Relaxed structures: ZnSnSCl2

A uniaxial stress strained ZnSnSCl2 along [001]. Positive strain is tensile. Indices refer to the conventional cell of the ordered crystal (Cmcm). The atoms and the rest of the lattice relaxed, so that the only stress is the imposed one.

ZnSnSCl2 (Cmcm), relaxed in rev-vdW-DF2 (Quantum ESPRESSO):
{"group": "Cmcm", "cell": {"a": 3.907, "b": 12.835, "c": 8.961}, "sites": [["Cl", "8f", 0, 0.3673, 0.0518], ["S", "4c", 0, 0.0615, 0.25], ["Sn", "4c", 0, 0.2954, 0.75], ["Zn", "4a", 0, 0, 0]]}

ZnSnSCl2 (Cmcm), -1.6% uniaxial strain along [001], relaxed in r2SCAN+rVV10 (VASP):
{"group": "Cmcm", "cell": {"a": 3.834, "b": 12.922, "c": 8.973}, "sites": [["Cl", "8f", 0, 0.3695, 0.0497], ["S", "4c", 0, 0.0586, 0.25], ["Sn", "4c", 0, 0.3011, 0.75], ["Zn", "4a", 0, 0, 0]]}

ZnSnSCl2 (Cmcm), -1.6% uniaxial strain along [001], relaxed in rev-vdW-DF2 (Quantum ESPRESSO):
{"group": "Cmcm", "cell": {"a": 3.942, "b": 12.877, "c": 8.818}, "sites": [["Cl", "8f", 0, 0.3673, 0.0542], ["S", "4c", 0, 0.0638, 0.25], ["Sn", "4c", 0, 0.2937, 0.75], ["Zn", "4a", 0, 0, 0]]}

ZnSnSCl2 (Cmcm), -0.8% uniaxial strain along [001], relaxed in r2SCAN+rVV10 (VASP):
{"group": "Cmcm", "cell": {"a": 3.819, "b": 12.905, "c": 9.045}, "sites": [["Cl", "8f", 0, 0.3695, 0.0483], ["S", "4c", 0, 0.0574, 0.25], ["Sn", "4c", 0, 0.302, 0.75], ["Zn", "4a", 0, 0, 0]]}

ZnSnSCl2 (Cmcm), -0.8% uniaxial strain along [001], relaxed in rev-vdW-DF2 (Quantum ESPRESSO):
{"group": "Cmcm", "cell": {"a": 3.924, "b": 12.856, "c": 8.89}, "sites": [["Cl", "8f", 0, 0.3673, 0.053], ["S", "4c", 0, 0.0626, 0.25], ["Sn", "4c", 0, 0.2946, 0.75], ["Zn", "4a", 0, 0, 0]]}

ZnSnSCl2 (Cmcm), +0.8% uniaxial strain along [001], relaxed in r2SCAN+rVV10 (VASP):
{"group": "Cmcm", "cell": {"a": 3.788, "b": 12.868, "c": 9.191}, "sites": [["Cl", "8f", 0, 0.3695, 0.0454], ["S", "4c", 0, 0.0549, 0.25], ["Sn", "4c", 0, 0.3038, 0.75], ["Zn", "4a", 0, 0, 0]]}

ZnSnSCl2 (Cmcm), +0.8% uniaxial strain along [001], relaxed in rev-vdW-DF2 (Quantum ESPRESSO):
{"group": "Cmcm", "cell": {"a": 3.891, "b": 12.818, "c": 9.034}, "sites": [["Cl", "8f", 0, 0.3674, 0.0505], ["S", "4c", 0, 0.0603, 0.25], ["Sn", "4c", 0, 0.2963, 0.75], ["Zn", "4a", 0, 0, 0]]}

ZnSnSCl2 (Cmcm), +1.6% uniaxial strain along [001], relaxed in r2SCAN+rVV10 (VASP):
{"group": "Cmcm", "cell": {"a": 3.774, "b": 12.848, "c": 9.264}, "sites": [["Cl", "8f", 0, 0.3694, 0.0439], ["S", "4c", 0, 0.0537, 0.25], ["Sn", "4c", 0, 0.3047, 0.75], ["Zn", "4a", 0, 0, 0]]}

ZnSnSCl2 (Cmcm), +1.6% uniaxial strain along [001], relaxed in rev-vdW-DF2 (Quantum ESPRESSO):
{"group": "Cmcm", "cell": {"a": 3.875, "b": 12.798, "c": 9.105}, "sites": [["Cl", "8f", 0, 0.3674, 0.0492], ["S", "4c", 0, 0.0591, 0.25], ["Sn", "4c", 0, 0.2972, 0.75], ["Zn", "4a", 0, 0, 0]]}

ZnSnSCl2 (Cmcm), +1.6% uniaxial strain along [001], other dimensions held, relaxed in r2SCAN+rVV10 (VASP):
{"group": "Cmcm", "cell": {"a": 3.803, "b": 12.885, "c": 9.264}, "sites": [["Cl", "8f", 0, 0.3699, 0.0437], ["S", "4c", 0, 0.0539, 0.25], ["Sn", "4c", 0, 0.3054, 0.75], ["Zn", "4a", 0, 0, 0]]}

ZnSnSCl2 (Cmcm), +1.6% uniaxial strain along [001], other dimensions held, relaxed in rev-vdW-DF2 (Quantum ESPRESSO):
{"group": "Cmcm", "cell": {"a": 3.907, "b": 12.836, "c": 9.105}, "sites": [["Cl", "8f", 0, 0.3678, 0.049], ["S", "4c", 0, 0.0594, 0.25], ["Sn", "4c", 0, 0.2979, 0.75], ["Zn", "4a", 0, 0, 0]]}
